Relaxed structures: CuBS2

Biaxial strain was applied to CuBS2 in the (001) plane. Positive strain is tensile. Indices refer to the conventional cell of the ordered crystal (I-42d). The atoms and the rest of the lattice relaxed, so that the only stress is the imposed one.

CuBS2 (I-42d), -0.5% biaxial strain in the (001) plane, relaxed in PBEsol (Quantum ESPRESSO) (doubtful):
{"group": "I-42d", "cell": {"a": 4.913, "c": 9.063}, "sites": [["B", "4b", 0, 0, 0.5], ["Cu", "4a", 0, 0, 0], ["S", "8d", 0.1989, 0.25, 0.625]]}

CuBS2 (I-42d), +0.5% biaxial strain in the (001) plane, relaxed in PBEsol (Quantum ESPRESSO) (doubtful):
{"group": "I-42d", "cell": {"a": 4.963, "c": 8.974}, "sites": [["B", "4b", 0, 0, 0.5], ["Cu", "4a", 0, 0, 0], ["S", "8d", 0.1981, 0.25, 0.625]]}

CuBS2 (I-42d), +1% biaxial strain in the (001) plane, relaxed in PBEsol (Quantum ESPRESSO) (doubtful):
{"group": "I-42d", "cell": {"a": 4.987, "c": 8.908}, "sites": [["B", "4b", 0, 0, 0.5], ["Cu", "4a", 0, 0, 0], ["S", "8d", 0.1976, 0.25, 0.625]]}

CuBS2 (I-42d), +1% biaxial strain in the (001) plane, other dimensions held, relaxed in PBEsol (Quantum ESPRESSO) (doubtful):
{"group": "I-42d", "cell": {"a": 4.987, "c": 9.013}, "sites": [["B", "4b", 0, 0, 0.5], ["Cu", "4a", 0, 0, 0], ["S", "8d", 0.1978, 0.25, 0.625]]}
